Cubic NbMo3 from first principles

NbMo3 was built from TiMo3 (Pm-3n; itself made from Mo3Al by substitution) by replacing Ti by Nb.

GPAW relaxed the cell in PBEsol, with GPAW's PBE PAW data sets, plane waves to 550 eV, Gaussian smearing of 0.1 eV. That geometry also served for r2SCAN (VASP). A copy was also relaxed with the machine-learned potential MACE-MPA-0.

Computing times, on virtual CPUs of a shared server
Method | k-points | One run
PBEsol (GPAW) | 8×8×8 | 3.1 min on 2 CPUs
r2SCAN (VASP) | 8×8×8 | not given
MACE-MPA-0 | n/a | under 1 s on 1 CPU
One run is the wall time to compute the 8-atom cell from scratch, at fixed geometry with those k-points, plus any analysis of its bands, orbitals and charges, which differs between methods.

The density of states is a broadened average over interpolated bands, and can be 20% or more from the value at the Fermi level itself.

data_NbMo3
_symmetry_space_group_name_H-M 'Pm-3n'
_symmetry_Int_Tables_number 223
_cell_length_a 5.053
_cell_length_b 5.053
_cell_length_c 5.053
_cell_angle_alpha 90
_cell_angle_beta 90
_cell_angle_gamma 90
loop_
_atom_site_label
_atom_site_fract_x
_atom_site_fract_y
_atom_site_fract_z
Nb1 0 0 0
Mo1 0 0.5 0.25

Property | Method and value
Formation energy (eV/atom) | PBEsol gives 0.123, MACE-MPA-0 gives 0.164
Volume per atom (Å³) | PBEsol gives 16.13, MACE-MPA-0 gives 16.99
Bulk modulus (GPa) | MACE-MPA-0 gives 169
Density of states at E_F (states/eV per atom) | PBEsol gives 0.77, r2SCAN gives 0.68

It has no band gap in PBEsol, and the states at the Fermi level are mainly Mo d and Nb d.

At 0 K, MACE-MPA-0 finds no imaginary vibration in a supercell of 64 atoms. In PBEsol it is unstable against its elements.